Trigonal HfMoSi3C5 from first principles

HfMoSi3C5 was derived from TaWSi3C5 (P3m1; itself made from SiC by substitution) by replacing W by Mo, then replacing Ta by Hf.

How was it computed?
r2SCAN: meta-GGA DFT (VASP), gave the structure
HSE06: hybrid DFT (VASP), at the r2SCAN geometry
PBEsol: plane-wave DFT (VASP), relaxed for itself

Computing times, on virtual CPUs of a shared Intel Xeon server
Method | k-points | One run
r2SCAN (VASP) | 11×11×2 | not given
r2SCAN (GPAW) | 11×11×2 | 2.3 min on 4 CPUs
PBEsol (VASP) | 11×11×2 | not given
r2SCAN+rVV10 (VASP) | 11×11×2 | not given
SCAN+rVV10 (VASP) | 11×11×2 | not given
HSE06 (VASP) | 16×16×4 | not given
RPA@r2SCAN (VASP) | n/a | not given
PBEsol+DMFT (w2dynamics) | 14×14×4 | not given
One run is the wall time to compute the 10-atom cell from scratch, at fixed geometry with those k-points, plus any analysis of its bands, orbitals and charges, which differs between methods. HSE06 (VASP) takes its exact exchange from every second k-point along each axis. The RPA's time for a cell covers about twenty starts of its program, on the primitive cell and several k-meshes, which count as one run. DMFT's k-points and times are for primitive cells, which can have fewer atoms, and one run covers its bands and all the iterations of its loop.

The formation energy's elemental references include diamond-cubic C. HSE06 tends to make a metal's bands too wide and its moments too large, so a GGA is often nearer to measurement. The density of states is a broadened average over interpolated bands, and can be 20% or more from the value at the Fermi level itself. A review of the runs doubts the density of states, as the average over energy may be far from the value at the Fermi level itself, and can even change the other way. A review of the runs doubts the density of states, as the average over energy may be centred away from the program's own Fermi level.

Where are the atoms?
data_HfMoSi3C5
_symmetry_space_group_name_H-M 'P3m1'
_symmetry_Int_Tables_number 156
_cell_length_a 3.192
_cell_length_b 3.192
_cell_length_c 13.509
_cell_angle_alpha 90
_cell_angle_beta 90
_cell_angle_gamma 120
loop_
_atom_site_label
_atom_site_fract_x
_atom_site_fract_y
_atom_site_fract_z
C1 0 0 0.9218
C2 0.6667 0.3333 0.3716
C3 0.3333 0.6667 0.1573
C4 0 0 0.5547
C5 0.3333 0.6667 0.7404
Si1 0 0 0.4136
Si2 0 0 0.7852
Si3 0.3333 0.6667 0.5993
Hf1 0.3333 0.6667 0.9914
Mo1 0.6667 0.3333 0.2147

What does the calculation predict?
Property | Method and value
Formation energy (eV/atom) | r2SCAN gives −0.078, PBEsol gives 0.024
Volume per atom (Å³) | r2SCAN gives 11.92, PBEsol gives 11.83
Density of states at E_F (states/eV per atom) | r2SCAN gives 0.34, HSE06 gives 0.17, PBEsol gives 0.37

It has no band gap in r2SCAN, and the states at the Fermi level are mainly Mo d. It has none in HSE06 either. Dynamical mean-field theory (PBEsol+DMFT in w2dynamics; U = 3.2 eV and J = 0.53 eV on Mo d) describes the paramagnet at 600 K. Such results depend on U and J. The paramagnet is a Fermi liquid. It has a mass enhancement of 1.2 and no large unscreened d moment.

What is known of its stability?
At 0 K, the machine-learned potential PET-MAD-S 1.6 finds no imaginary vibration in a supercell of 40 atoms. The RPA's numerical error is about 5 meV per atom in a crystal with a clear gap and 15 in one without, or at times three times that, so it doesn't resolve smaller differences. In RPA@r2SCAN (VASP), at the r2SCAN geometry, this crystal's formation energy from the elements is −0.001 eV/atom.